Relaxed structures: HfMoC

In HfMoC, one C atom in 9 was replaced by B, N or O. All runs used one cell of 27 atoms, in which the atoms and the lattice relaxed.

B substituting for C in HfMoC (P3m1), 1 in 9, relaxed in PBE (Quantum ESPRESSO):
{"group": "R3m", "cell": {"a": 9.419, "c": 15.032}, "sites": [["B", "3a", 0, 0, 0.0091], ["C", "3a", 0, 0, 0.3379], ["C", "3a", 0, 0, 0.6695], ["C", "18c", 0.0004, 0.3336, 0.3374], ["Hf", "9b", 0.1095, 0.5548, 0.5794], ["Hf", "9b", 0.1103, 0.5552, 0.247], ["Hf", "9b", 0.1108, 0.2216, 0.2479], ["Mo", "9b", 0.219, 0.438, 0.7501], ["Mo", "9b", 0.2209, 0.1105, 0.7473], ["Mo", "9b", 0.2216, 0.4432, 0.0812]]}

N substituting for C in HfMoC (P3m1), 1 in 9, relaxed in PBE (Quantum ESPRESSO):
{"group": "R3m", "cell": {"a": 9.406, "c": 14.964}, "sites": [["C", "3a", 0, 0, 0.3372], ["C", "3a", 0, 0, 0.6714], ["C", "18c", 0.0001, 0.3334, 0.0043], ["Hf", "9b", 0.1107, 0.5553, 0.5814], ["Hf", "9b", 0.1107, 0.5554, 0.9142], ["Hf", "9b", 0.1109, 0.2218, 0.5812], ["Mo", "9b", 0.2214, 0.1107, 0.0813], ["Mo", "9b", 0.2217, 0.1108, 0.4148], ["Mo", "9b", 0.2221, 0.4442, 0.4154], ["N", "3a", 0, 0, 0.0005]]}

O substituting for C in HfMoC (P3m1), 1 in 9, relaxed in PBE (Quantum ESPRESSO):
{"group": "R3m", "cell": {"a": 9.432, "c": 14.915}, "sites": [["C", "3a", 0, 0, 0.3373], ["C", "3a", 0, 0, 0.6712], ["C", "18c", 0.0003, 0.3334, 0.6714], ["Hf", "9b", 0.1077, 0.5539, 0.58], ["Hf", "9b", 0.1109, 0.5554, 0.9151], ["Hf", "9b", 0.1109, 0.2218, 0.5811], ["Mo", "9b", 0.2185, 0.437, 0.7505], ["Mo", "9b", 0.2208, 0.1104, 0.7488], ["Mo", "9b", 0.2222, 0.4444, 0.0807], ["O", "3a", 0, 0, 0.9943]]}
